Crystal record: Hf3MoS4Te2Se2 (Cm)

This crystal was built from ReSTe (F-43m) by making a 1 + 1 superlattice of Te and Se (001) planes, then replacing Re by Hf, then replacing 25% of the Hf by Mo in an ordered pattern.

VASP relaxed the cell in r2SCAN, with PBE PAW potentials (S, Se, Mo_sv, Te, Hf_pv), a 450 eV cutoff, Gaussian smearing of 0.1 eV. A copy was also relaxed with PBEsol (VASP).

Computing times, on virtual CPUs of a shared Intel Xeon server
Method | k-points | One run
r2SCAN (VASP) | 6×6×6 | not given
r2SCAN (GPAW) | 6×6×6 | 7.1 min on 8 CPUs
PBEsol (VASP) | 6×6×6 | not given
MS1 (VASP) | 6×6×6 | not given
One run is the wall time to compute the 12-atom cell from scratch, at fixed geometry with those k-points, plus any analysis of its bands, orbitals and charges, which differs between methods.

The formation energy's elemental references include the S8 molecule. The density of states is a broadened average over interpolated bands, and can be 20% or more from the value at the Fermi level itself.

data_Hf3MoS4Te2Se2
_symmetry_space_group_name_H-M 'Cm'
_symmetry_Int_Tables_number 8
_cell_length_a 12.644
_cell_length_b 7.542
_cell_length_c 7.451
_cell_angle_alpha 90
_cell_angle_beta 123.28
_cell_angle_gamma 90
loop_
_atom_site_label
_atom_site_fract_x
_atom_site_fract_y
_atom_site_fract_z
S1 0.1154 0 0.8778
S2 0.3769 0.263 0.8842
S3 0.1129 0 0.3442
Se1 0.6251 0 0.3714
Te1 0.3872 0.2357 0.3796
Se2 0.6341 0 0.8842
Mo1 0.8812 0 0.123
Hf1 0.1139 0.2443 0.111
Hf2 0.8755 0 0.65

At 0 K, the machine-learned potential PET-MAD-S 1.6 finds no imaginary vibration at the zone centre. Its r2SCAN energy of mixing from Hf2S2TeSe and Mo2S2TeSe in the Imm2 structure is +106 meV/atom.

Property | Method and value
Formation energy (eV/atom) | r2SCAN gives −1.196, PBEsol gives −1.042
Volume per atom (Å³) | r2SCAN gives 24.75, PBEsol gives 23.30
Density of states within 0.4 eV of E_F (states/eV per atom) | r2SCAN gives 0.47, PBEsol gives 0.49

It has no band gap in r2SCAN, and the states at the Fermi level are mainly Mo d. The hybrid HSE06 in the program VASP has no result, as it failed a test of convergence.